Relaxed structures: MnFe2Si

In MnFe2Si, one Fe atom in 16 was replaced by Co or Ru. All runs used one cell of 32 atoms, in which the atoms and the lattice relaxed.

Co substituting for Fe in MnFe2Si (Fm-3m), 1 in 16, spin-polarized, relaxed in PBEsol:
{"group": "F-43m", "cell": {"a": 11.043}, "sites": [["Co", "4a", 0, 0, 0], ["Fe", "4b", 0, 0, 0.5], ["Fe", "4c", 0.25, 0.25, 0.25], ["Fe", "4d", 0.25, 0.25, 0.75], ["Fe", "24f", 0, 0, 0.2515], ["Fe", "24g", 0, 0.25, 0.75], ["Mn", "16e", 0.1249, 0.1249, 0.1249], ["Mn", "16e", 0.1252, 0.1252, 0.6252], ["Si", "16e", 0.1248, 0.1248, 0.8752], ["Si", "16e", 0.1249, 0.1249, 0.3751]]}

Co substituting for Fe in MnFe2Si (Fm-3m), 1 in 16, spin-polarized, relaxed in r2SCAN (doubtful):
{"group": "F-43m", "cell": {"a": 11.118}, "sites": [["Co", "4a", 0, 0, 0], ["Fe", "4b", 0, 0, 0.5], ["Fe", "4c", 0.25, 0.25, 0.25], ["Fe", "4d", 0.25, 0.25, 0.75], ["Fe", "24f", 0, 0, 0.2523], ["Fe", "24g", 0.0015, 0.25, 0.25], ["Mn", "16e", 0.1237, 0.1237, 0.1237], ["Mn", "16e", 0.1263, 0.1263, 0.6263], ["Si", "16e", 0.1248, 0.1248, 0.3752], ["Si", "16e", 0.125, 0.125, 0.875]]}

Ru substituting for Fe in MnFe2Si (Fm-3m), 1 in 16, spin-polarized, relaxed in PBEsol:
{"group": "F-43m", "cell": {"a": 11.087}, "sites": [["Fe", "4b", 0, 0, 0.5], ["Fe", "4c", 0.25, 0.25, 0.25], ["Fe", "4d", 0.25, 0.25, 0.75], ["Fe", "24f", 0, 0, 0.2504], ["Fe", "24g", 0.0001, 0.25, 0.75], ["Mn", "16e", 0.1249, 0.1249, 0.6249], ["Mn", "16e", 0.128, 0.128, 0.128], ["Ru", "4a", 0, 0, 0], ["Si", "16e", 0.1244, 0.1244, 0.3756], ["Si", "16e", 0.1278, 0.1278, 0.8722]]}

Ru substituting for Fe in MnFe2Si (Fm-3m), 1 in 16, spin-polarized, relaxed in r2SCAN (doubtful):
{"group": "F-43m", "cell": {"a": 11.228}, "sites": [["Fe", "4b", 0, 0, 0.5], ["Fe", "4c", 0.25, 0.25, 0.25], ["Fe", "4d", 0.25, 0.25, 0.75], ["Fe", "24f", 0, 0, 0.2506], ["Fe", "24g", 0.0004, 0.25, 0.25], ["Mn", "16e", 0.1261, 0.1261, 0.6261], ["Mn", "16e", 0.1287, 0.1287, 0.1287], ["Ru", "4a", 0, 0, 0], ["Si", "16e", 0.1255, 0.1255, 0.3745], ["Si", "16e", 0.1285, 0.1285, 0.8715]]}
